Relaxed structures: Zn5S2Se2Te

In Zn5S2Se2Te, every Zn atom was replaced by Cd or Hg. Each began in the structure of Zn5S2Se2Te, and the atoms and the lattice relaxed within its symmetry.

Zn5S2Se2Te (R3m), relaxed in r2SCAN (our DFT code):
{"group": "R3m", "cell": {"a": 3.992, "c": 49.005}, "sites": [["S", "3a", 0, 0, 0.0533], ["S", "3a", 0, 0, 0.5156], ["Se", "3a", 0, 0, 0.784], ["Se", "3a", 0, 0, 0.9129], ["Te", "3a", 0, 0, 0.317], ["Zn", "3a", 0, 0, 0.0061], ["Zn", "3a", 0, 0, 0.2633], ["Zn", "3a", 0, 0, 0.4678], ["Zn", "3a", 0, 0, 0.7339], ["Zn", "3a", 0, 0, 0.8628]]}

Zn5S2Se2Te (R3m), relaxed in PBEsol (our DFT code):
{"group": "R3m", "cell": {"a": 3.965, "c": 48.714}, "sites": [["S", "3a", 0, 0, 0.0534], ["S", "3a", 0, 0, 0.5156], ["Se", "3a", 0, 0, 0.784], ["Se", "3a", 0, 0, 0.9129], ["Te", "3a", 0, 0, 0.3169], ["Zn", "3a", 0, 0, 0.0062], ["Zn", "3a", 0, 0, 0.2633], ["Zn", "3a", 0, 0, 0.4679], ["Zn", "3a", 0, 0, 0.7338], ["Zn", "3a", 0, 0, 0.8627]]}

Zn5S2Se2Te (R3m), relaxed in r2SCAN+rVV10 (our DFT code):
{"group": "R3m", "cell": {"a": 3.974, "c": 48.808}, "sites": [["S", "3a", 0, 0, 0.0534], ["S", "3a", 0, 0, 0.5156], ["Se", "3a", 0, 0, 0.784], ["Se", "3a", 0, 0, 0.9129], ["Te", "3a", 0, 0, 0.3169], ["Zn", "3a", 0, 0, 0.0061], ["Zn", "3a", 0, 0, 0.2633], ["Zn", "3a", 0, 0, 0.4678], ["Zn", "3a", 0, 0, 0.7338], ["Zn", "3a", 0, 0, 0.8628]]}

Zn5S2Se2Te (R3m), relaxed in LDA (CP2K):
{"group": "R3m", "cell": {"a": 3.933, "c": 48.333}, "sites": [["S", "3a", 0, 0, 0.0535], ["S", "3a", 0, 0, 0.5156], ["Se", "3a", 0, 0, 0.784], ["Se", "3a", 0, 0, 0.9128], ["Te", "3a", 0, 0, 0.3169], ["Zn", "3a", 0, 0, 0.0063], ["Zn", "3a", 0, 0, 0.2632], ["Zn", "3a", 0, 0, 0.4679], ["Zn", "3a", 0, 0, 0.7338], ["Zn", "3a", 0, 0, 0.8627]]}

Cd5S2Se2Te (R3m), relaxed in r2SCAN (our DFT code):
{"group": "R3m", "cell": {"a": 4.323, "c": 53.011}, "sites": [["Cd", "3a", 0, 0, 0.1373], ["Cd", "3a", 0, 0, 0.2661], ["Cd", "3a", 0, 0, 0.5322], ["Cd", "3a", 0, 0, 0.7367], ["Cd", "3a", 0, 0, 0.9942], ["S", "3a", 0, 0, 0.4842], ["S", "3a", 0, 0, 0.9464], ["Se", "3a", 0, 0, 0.0871], ["Se", "3a", 0, 0, 0.2159], ["Te", "3a", 0, 0, 0.6833]]}

Cd5S2Se2Te (R3m), relaxed in PBEsol (our DFT code):
{"group": "R3m", "cell": {"a": 4.281, "c": 52.593}, "sites": [["Cd", "3a", 0, 0, 0.0059], ["Cd", "3a", 0, 0, 0.2633], ["Cd", "3a", 0, 0, 0.4678], ["Cd", "3a", 0, 0, 0.7339], ["Cd", "3a", 0, 0, 0.8627], ["S", "3a", 0, 0, 0.0536], ["S", "3a", 0, 0, 0.5158], ["Se", "3a", 0, 0, 0.7841], ["Se", "3a", 0, 0, 0.9129], ["Te", "3a", 0, 0, 0.3166]]}

Cd5S2Se2Te (R3m), relaxed in r2SCAN+rVV10 (our DFT code):
{"group": "R3m", "cell": {"a": 4.3, "c": 52.736}, "sites": [["Cd", "3a", 0, 0, 0.0059], ["Cd", "3a", 0, 0, 0.2633], ["Cd", "3a", 0, 0, 0.4678], ["Cd", "3a", 0, 0, 0.7339], ["Cd", "3a", 0, 0, 0.8627], ["S", "3a", 0, 0, 0.0537], ["S", "3a", 0, 0, 0.5159], ["Se", "3a", 0, 0, 0.7841], ["Se", "3a", 0, 0, 0.9129], ["Te", "3a", 0, 0, 0.3166]]}

Cd5S2Se2Te (R3m), relaxed in LDA (CP2K):
{"group": "R3m", "cell": {"a": 4.257, "c": 52.305}, "sites": [["Cd", "3a", 0, 0, 0.0059], ["Cd", "3a", 0, 0, 0.2633], ["Cd", "3a", 0, 0, 0.4677], ["Cd", "3a", 0, 0, 0.734], ["Cd", "3a", 0, 0, 0.8629], ["S", "3a", 0, 0, 0.0536], ["S", "3a", 0, 0, 0.5158], ["Se", "3a", 0, 0, 0.7841], ["Se", "3a", 0, 0, 0.913], ["Te", "3a", 0, 0, 0.3165]]}

Hg5S2Se2Te (R3m), relaxed in r2SCAN (our DFT code):
{"group": "R3m", "cell": {"a": 4.351, "c": 53.513}, "sites": [["Hg", "3a", 0, 0, 0.1372], ["Hg", "3a", 0, 0, 0.2662], ["Hg", "3a", 0, 0, 0.5323], ["Hg", "3a", 0, 0, 0.7363], ["Hg", "3a", 0, 0, 0.9942], ["S", "3a", 0, 0, 0.4842], ["S", "3a", 0, 0, 0.9468], ["Se", "3a", 0, 0, 0.0869], ["Se", "3a", 0, 0, 0.2161], ["Te", "3a", 0, 0, 0.6833]]}

Hg5S2Se2Te (R3m), relaxed in PBEsol (our DFT code):
{"group": "R3m", "cell": {"a": 4.31, "c": 53.085}, "sites": [["Hg", "3a", 0, 0, 0.0059], ["Hg", "3a", 0, 0, 0.2637], ["Hg", "3a", 0, 0, 0.4678], ["Hg", "3a", 0, 0, 0.7338], ["Hg", "3a", 0, 0, 0.8628], ["S", "3a", 0, 0, 0.0533], ["S", "3a", 0, 0, 0.5159], ["Se", "3a", 0, 0, 0.7839], ["Se", "3a", 0, 0, 0.9131], ["Te", "3a", 0, 0, 0.3166]]}

Hg5S2Se2Te (R3m), relaxed in r2SCAN+rVV10 (our DFT code):
{"group": "R3m", "cell": {"a": 4.322, "c": 53.201}, "sites": [["Hg", "3a", 0, 0, 0.0059], ["Hg", "3a", 0, 0, 0.2637], ["Hg", "3a", 0, 0, 0.4677], ["Hg", "3a", 0, 0, 0.7338], ["Hg", "3a", 0, 0, 0.8627], ["S", "3a", 0, 0, 0.0534], ["S", "3a", 0, 0, 0.5159], ["Se", "3a", 0, 0, 0.7839], ["Se", "3a", 0, 0, 0.913], ["Te", "3a", 0, 0, 0.3166]]}

Hg5S2Se2Te (R3m), relaxed in LDA (CP2K):
{"group": "R3m", "cell": {"a": 4.278, "c": 52.703}, "sites": [["Hg", "3a", 0, 0, 0.1373], ["Hg", "3a", 0, 0, 0.2661], ["Hg", "3a", 0, 0, 0.5322], ["Hg", "3a", 0, 0, 0.7365], ["Hg", "3a", 0, 0, 0.9939], ["S", "3a", 0, 0, 0.4842], ["S", "3a", 0, 0, 0.9466], ["Se", "3a", 0, 0, 0.0871], ["Se", "3a", 0, 0, 0.2161], ["Te", "3a", 0, 0, 0.6834]]}
